Relaxed structures: Rb2NbCl6

In Rb2NbCl6, one Nb atom in 4 was replaced by V or Ta. All runs used one cell of 36 atoms, in which the atoms and the lattice relaxed.

Rb2NbCl6 (Fm-3m), relaxed in r2SCAN+D3(BJ):
{"group": "Fm-3m", "cell": {"a": 9.942}, "sites": [["Cl", "24e", 0, 0, 0.2427], ["Nb", "4a", 0, 0, 0], ["Rb", "8c", 0.25, 0.25, 0.25]]}

Rb2NbCl6 (Fm-3m), relaxed in HSE06:
{"group": "Fm-3m", "cell": {"a": 10.22}, "sites": [["Cl", "24e", 0, 0, 0.2355], ["Nb", "4a", 0, 0, 0], ["Rb", "8c", 0.25, 0.25, 0.25]]}

V substituting for Nb in Rb2NbCl6 (Fm-3m), 1 in 4, spin-polarized, relaxed in r2SCAN (doubtful: the run may have ended in a false, metastable or unconverged electronic or spin state):
{"group": "Pm-3m", "cell": {"a": 10.073}, "sites": [["Cl", "6e", 0, 0, 0.2383], ["Cl", "6f", 0.2383, 0.5, 0.5], ["Cl", "12h", 0, 0.2617, 0.5], ["Nb", "3c", 0, 0.5, 0.5], ["Rb", "8g", 0.2382, 0.2382, 0.2382], ["V", "1a", 0, 0, 0]]}

V substituting for Nb in Rb2NbCl6 (Fm-3m), 1 in 4, spin-polarized, relaxed in PBEsol:
{"group": "Pm-3m", "cell": {"a": 9.954}, "sites": [["Cl", "6e", 0, 0, 0.2365], ["Cl", "6f", 0.2397, 0.5, 0.5], ["Cl", "12h", 0, 0.2598, 0.5], ["Nb", "3c", 0, 0.5, 0.5], ["Rb", "8g", 0.2394, 0.2394, 0.2394], ["V", "1a", 0, 0, 0]]}

V substituting for Nb in Rb2NbCl6 (Fm-3m), 1 in 4, spin-polarized, relaxed in r2SCAN+D3(BJ) (doubtful: the run may have ended in a false, metastable or unconverged electronic or spin state):
{"group": "Pm-3m", "cell": {"a": 9.936}, "sites": [["Cl", "6e", 0, 0, 0.2406], ["Cl", "6f", 0.2415, 0.5, 0.5], ["Cl", "12h", 0, 0.2589, 0.5], ["Nb", "3c", 0, 0.5, 0.5], ["Rb", "8g", 0.2401, 0.2401, 0.2401], ["V", "1a", 0, 0, 0]]}

Ta substituting for Nb in Rb2NbCl6 (Fm-3m), 1 in 4, relaxed in r2SCAN:
{"group": "Pm-3m", "cell": {"a": 10.071}, "sites": [["Cl", "6e", 0, 0, 0.2372], ["Cl", "6f", 0.2407, 0.5, 0.5], ["Cl", "12h", 0, 0.2594, 0.5], ["Nb", "3c", 0, 0.5, 0.5], ["Rb", "8g", 0.2538, 0.2538, 0.2538], ["Ta", "1a", 0, 0, 0]]}

Ta substituting for Nb in Rb2NbCl6 (Fm-3m), 1 in 4, relaxed in PBEsol:
{"group": "Pm-3m", "cell": {"a": 9.953}, "sites": [["Cl", "6e", 0, 0, 0.2391], ["Cl", "6f", 0.2419, 0.5, 0.5], ["Cl", "12h", 0, 0.2582, 0.5], ["Nb", "3c", 0, 0.5, 0.5], ["Rb", "8g", 0.2538, 0.2538, 0.2538], ["Ta", "1a", 0, 0, 0]]}

Ta substituting for Nb in Rb2NbCl6 (Fm-3m), 1 in 4, relaxed in r2SCAN+D3(BJ):
{"group": "Pm-3m", "cell": {"a": 9.944}, "sites": [["Cl", "6e", 0, 0, 0.24], ["Cl", "6f", 0.2432, 0.5, 0.5], ["Cl", "12h", 0, 0.2567, 0.5], ["Nb", "3c", 0, 0.5, 0.5], ["Rb", "8g", 0.2532, 0.2532, 0.2532], ["Ta", "1a", 0, 0, 0]]}
